Relaxed structures: HfZrCl8

In HfZrCl8, every Cl atom was replaced by F, Br or I. Each began in the structure of HfZrCl8, and the atoms and the lattice relaxed within its symmetry.

HfZrBr8 (P2), held on the lattice of HfZrCl8, relaxed in PBE+D3(BJ) (GPAW):
{"group": "P2", "cell": {"a": 6.199, "b": 7.391, "c": 6.324, "beta": 108.74}, "sites": [["Br", "2e", 0.242, 0.3802, 0.75], ["Br", "2e", 0.2468, 0.1202, 0.2379], ["Br", "2e", 0.254, 0.8804, 0.765], ["Br", "2e", 0.2596, 0.6178, 0.249], ["Hf", "1d", 0.5, 0.335, 0.5], ["Zr", "1b", 0, 0.6677, 0.5]]}
